NaMnP3O9 (P-6c2)

The starting structure is that of KCoP3O9 (P-6c2), with Co replaced by Mn, and K replaced by Na.

VASP relaxed the atoms and the lattice in PBE+U, with PBE PAW potentials (O, Na_pv, P, Mn_pv), a 520 eV cutoff, Gaussian smearing of 0.05 eV, U = 3.9 eV on Mn d and 4×4×2 k-points along the computed cell's own vectors. r2SCAN was run once at that geometry, with no U, from the same starting spins. The spins are collinear and spin–orbit coupling is left out, so no moment has an orbital part. An atom's moment is the part within a sphere round it, so the atoms' moments needn't add up to the cell's. In a test, such moments on V to Ni lay typically 0.2 to 0.4 μB from measured ordered moments. In a test, a search of spin orders like the one below ended with antiparallel spins for three in four known antiferromagnets, and with parallel ones for seven in eight ferromagnets.

Computing times, on virtual CPUs of a shared server
Method | k-points | Work | Runs | Total CPU time
PBE+U (VASP) | 4×4×2 | 1 cell of 28 atoms, relaxed | 4 | 55 min
r2SCAN (VASP) | 4×4×2 | 1 cell of 28 atoms, fixed geometry | 1 | 37 min
A total includes any relaxation, mostly from another method's geometry, and further runs for band edges, spin states, other properties or references, whose cells and meshes can differ.

The PBE+U formation energy is against the pure elements, each relaxed by the same method but with no U on Mn. It includes the fitted corrections of Wang et al. (2021) that the Materials Project uses: −0.687 eV for each O and −1.668 eV for each Mn. In a test on known compounds, such values lay typically 0.05 eV per atom from measured enthalpies, and over 0.18 in one case of ten. It doesn't show whether the crystal is stable against other compounds.

The crystal is hexagonal (P-6c2). Its 28-atom cell in POSCAR format:
NaMnP3O9
1.0
6.6078 0 0
-3.3039 5.7225 0
0 0 9.9721
O Na P Mn
18 2 6 2
Direct
0.7944 0.027 0.25
0.973 0.7674 0.25
0.2326 0.2056 0.25
0.7944 0.7674 0.75
0.973 0.2056 0.75
0.2326 0.027 0.75
0.6038 0.6453 0.1203
0.3547 0.9585 0.1203
0.0415 0.3962 0.1203
0.6038 0.6453 0.3797
0.3547 0.9585 0.3797
0.0415 0.3962 0.3797
0.6038 0.9585 0.6203
0.3547 0.3962 0.6203
0.0415 0.6453 0.6203
0.6038 0.9585 0.8797
0.3547 0.3962 0.8797
0.0415 0.6453 0.8797
0.6667 0.3333 0.5
0.6667 0.3333 0
0.7244 0.7562 0.25
0.2438 0.9682 0.25
0.0318 0.2756 0.25
0.7244 0.9682 0.75
0.2438 0.2756 0.75
0.0318 0.7562 0.75
0.3333 0.6667 0
0.3333 0.6667 0.5

Spin moments in μB, in the same order of atoms:
PBE+U: 0.00 0.00 0.00 0.00 0.00 0.00 0.01 0.01 0.01 −0.01 −0.01 −0.01 −0.01 −0.01 −0.01 0.01 0.01 0.01 0.00 0.00 0.00 0.00 0.00 0.00 0.00 0.00 4.67 −4.67
r2SCAN: 0.00 0.00 0.00 0.00 0.00 0.00 0.02 0.02 0.02 −0.02 −0.02 −0.02 −0.02 −0.02 −0.02 0.02 0.02 0.02 0.00 0.00 0.00 0.00 0.00 0.00 0.00 0.00 4.61 −4.61

Property | Method and value
Net spin moment of the 28-atom cell | PBE+U gives 0.00 μB, r2SCAN gives 0.00 μB
Formation energy | PBE+U gives −2.622 eV/atom
Volume | PBE+U gives 13.47 Å³ per atom

In PBE+U the state given has antiparallel spins that cancel, and a gap at the computed k-points. Its spins started with sizes of 5 μB on Mn. The crystal was first relaxed from a start with parallel spins, and one other pattern of signs was then tried at that geometry. That lay 2 meV per atom of Mn below the first state, so it was relaxed in its turn and is the one given. The first had parallel spins, with a net moment of 10.00 μB for this cell. So small a difference leaves the true order open. The relaxation kept the symmetry of the atoms and their starting spins. Any distortions of under 0.02 Å were then averaged out.